Relaxed structures: MoAs2

The amount of Ta in MoAs2 was varied, by putting it in place of one Mo atom in cells of 36, 18 and 12 atoms. In each cell the atoms and the lattice relaxed.

MoAs2 (C2/m), relaxed in rSCAN (VASP):
{"group": "C2/m", "cell": {"a": 9.071, "b": 3.321, "c": 7.735, "beta": 119.33}, "sites": [["As", "4i", 0.0969, 0, 0.3948], ["As", "4i", 0.1456, 0.5, 0.0316], ["Mo", "4i", 0.1541, 0.5, 0.7021]]}

Ta substituting for Mo in MoAs2 (C2/m), 8.33% Ta, relaxed in PBEsol (VASP):
36
Lattice="0.7626 4.9355 6.7184 0.7626 -4.9355 6.7184 9.0722 0 0.037" pbc="T T T"
As 5.74 0 0.239
Ta 1.999 0 2.044
As 3.955 -1.665 2.665
As 8.446 0 2.66
As 3.955 1.665 2.665
As 1.351 -1.66 4.086
As 5.89 0 4.118
As 1.351 1.66 4.086
Mo 3.29 -3.276 4.708
Mo 7.811 -1.651 4.739
Mo 3.301 0 4.741
Mo 7.811 1.651 4.739
Mo 3.29 3.276 4.708
As 8.628 -3.281 6.536
As 4.095 -1.642 6.519
As 8.627 0 6.526
As 4.095 1.642 6.519
As 8.628 3.281 6.536
As 1.959 -3.275 6.924
As 1.963 0 6.934
As 1.959 3.275 6.924
As 6.501 -1.647 6.959
As 6.501 1.647 6.959
Mo 2.776 -1.632 8.731
Mo 2.776 1.632 8.731
Mo 7.314 -3.281 8.755
Mo 7.318 0 8.754
Mo 7.314 3.281 8.755
As 9.239 -1.642 9.391
As 4.704 0 9.365
As 9.239 1.642 9.391
As 6.669 -1.638 10.821
As 2.133 0 10.796
As 6.669 1.638 10.821
Mo 8.594 0 11.464
As 4.863 0 13.22

Ta substituting for Mo in MoAs2 (C2/m), 16.7% Ta, relaxed in PBEsol (VASP):
18
Lattice="4.5471 -4.9541 0.0239 -4.5471 -4.9541 -0.0239 3.775 0 -6.6924" pbc="T T T"
As 4.973 -8.24 -6.481
As 4.981 -4.954 -6.474
As 4.973 -1.668 -6.481
Mo 1.246 -8.261 -4.698
Ta 1.237 -4.954 -4.668
Mo 1.246 -1.647 -4.698
As -1.395 -4.954 -4.103
As 3.196 -6.624 -4.046
As 3.196 -3.285 -4.046
As 0.597 -6.617 -2.631
As 5.148 -4.954 -2.597
As 0.597 -3.291 -2.631
Mo 2.523 -8.238 -2.008
Mo 2.56 -4.954 -1.973
Mo 2.523 -1.67 -2.008
As -1.21 -8.25 -0.221
As -1.204 -4.954 -0.246
As -1.21 -1.659 -0.221

Ta substituting for Mo in MoAs2 (C2/m), 25% Ta, relaxed in PBEsol (VASP):
12
Lattice="-4.5636 1.6516 -0.0284 0.0028 6.6144 -0.0026 -0.7812 -1.6513 -6.7214" pbc="T T T"
As -4.145 1.667 -6.541
As -4.138 4.951 -6.544
Ta -3.331 0.002 -4.691
Mo -3.321 3.308 -4.736
As -1.361 1.671 -4.086
As -1.385 4.947 -4.08
As -3.961 4.94 -2.664
As -3.961 1.669 -2.646
Mo -2.033 3.304 -2.046
Mo -1.995 6.615 -2.01
As -1.208 1.663 -0.235
As -1.214 4.951 -0.235

Ta substituting for Mo in MoAs2 (C2/m), 25% Ta, relaxed in rSCAN (VASP):
12
Lattice="-4.5746 1.6771 -0.0209 0.0029 6.7165 -0.0017 -0.7723 -1.6777 -6.734" pbc="T T T"
As -4.138 5.026 -6.55
As -4.144 1.69 -6.545
Ta -3.337 0 -4.694
Mo -3.327 3.36 -4.744
As -1.374 1.699 -4.079
As -1.397 5.021 -4.074
As -3.953 1.696 -2.659
As -3.953 5.013 -2.681
Mo -2.03 3.354 -2.042
Mo -1.986 6.718 -2.005
As -1.208 1.687 -0.231
As -1.216 5.03 -0.233
